Relaxed structures: In3AlN2Sb2

Superlattices of In3AlN2Sb2 and In3AlP2Sb2 were built with (001) interfaces. Each has n planes of N and then n of P, and n was varied. Indices refer to the conventional cell of the ordered crystal (Pmm2). Each stands free: its atoms and lattice relaxed, so the two kinds of layer share one in-plane lattice. The two pure crystals are given unstrained, in the same structure.

In3AlPNSb2 (Pmm2), 2 + 2 superlattice, relaxed in PBEsol (VASP):
{"group": "Pmm2", "cell": {"a": 3.926, "b": 4.259, "c": 23.893}, "sites": [["Al", "1a", 0, 0, 0.0164], ["Al", "1a", 0, 0, 0.5101], ["In", "1a", 0, 0, 0.238], ["In", "1a", 0, 0, 0.784], ["In", "1d", 0.5, 0.5, 0.0809], ["In", "1d", 0.5, 0.5, 0.3636], ["In", "1d", 0.5, 0.5, 0.6268], ["In", "1d", 0.5, 0.5, 0.8663], ["N", "1c", 0.5, 0, 0.0432], ["N", "1c", 0.5, 0, 0.8287], ["P", "1c", 0.5, 0, 0.3048], ["P", "1c", 0.5, 0, 0.5663], ["Sb", "1b", 0, 0.5, 0.1656], ["Sb", "1b", 0, 0.5, 0.4451], ["Sb", "1b", 0, 0.5, 0.7083], ["Sb", "1b", 0, 0.5, 0.9519]]}
